ZnCo2In (P4/mmm)

ZnCo2In was built from MgPt2In (Pmm2) by replacing Mg by Zn, then replacing Pt by Co.

Structure relaxed by PBEsol in our DFT code. Relaxed separately: the hybrid HSE06 (our DFT code), the machine-learned potential SevenNet-0 and r2SCAN (our DFT code).

Computing times, on virtual CPUs of a shared AMD EPYC server
Method | k-points | One run
PBEsol (our DFT code) | 12×8×8 | 27 s on 1 CPU
r2SCAN (our DFT code) | 12×8×8 | 25 s on 1 CPU
rMS-RPBEl (VASP) | 12×8×8 | not given
HSEsol (our DFT code) | 10×7×7 | 52 s on 2 CPUs
HSE06 (our DFT code) | 10×7×7 | 64 s on 2 CPUs
SevenNet-0 | n/a | under 1 s on 1 CPU
PBEsol+DMFT (w2dynamics) | 20×14×14 | not given
One run is the wall time to compute the 4-atom cell from scratch, at fixed geometry with those k-points, plus any analysis of its bands, orbitals and charges, which differs between methods. DMFT's k-points and times are for primitive cells, which can have fewer atoms, and one run covers its bands and all the iterations of its loop.

The properties listed below are for a state with no moment on Co. The Fermi velocity is from interpolated bands, which at times puts it 10 to 20% too low. HSE06 tends to make a metal's bands too wide and its moments too large, so a GGA is often nearer to measurement. The density of states is a broadened average over interpolated bands, and can be 20% or more from the value at the Fermi level itself.

The crystal is tetragonal (P4/mmm). Its primitive cell in POSCAR format:
ZnCo2In
1.0
0 -3.0134 0
0 0 4.1465
-4.1465 0 0
Zn In Co
1 1 2
Direct
0 0 0.0244
0 0.5 0.5244
0.5 0 0.5244
0.5 0.5 0.0244

Property | PBEsol | HSE06 | SevenNet-0 | r2SCAN
Formation energy (eV/atom) | 0.088 | 0.373 | 0.113 | 0.218
Volume per atom (Å³) | 12.95 | 13.13 | 13.77 | 13.10
Bulk modulus (GPa) | 168 | 161 | 143 | 166
Density of states at E_F (states/eV per atom) | 0.76 | 0.29 | n/a | 0.54
Shear modulus (GPa) | 79 | 92 | 34 | 84
Debye temperature from elasticity (K) | 406 | 438 | 274 | 419
Highest phonon at Γ (cm⁻¹) | 281 | 279 | 225 | 282
Mean Fermi velocity (10⁵ m/s) | 2.8 | 7.0 | n/a | 4.0

It has no band gap in PBEsol, and the states at the Fermi level are mainly Co d. It has none in HSEsol or HSE06 either. Dynamical mean-field theory (PBEsol+DMFT in w2dynamics; U = 7.3 eV and J = 0.88 eV on Co d) describes the paramagnet at 600 K. Such results depend on U and J. The paramagnet is a Fermi liquid. It has a mass enhancement of 1.7 and no large unscreened d moment.

At 0 K, PBEsol finds no imaginary vibration at the zone centre, though SevenNet-0 finds a vibration that is very soft or unstable. In PBEsol it is unstable against its elements.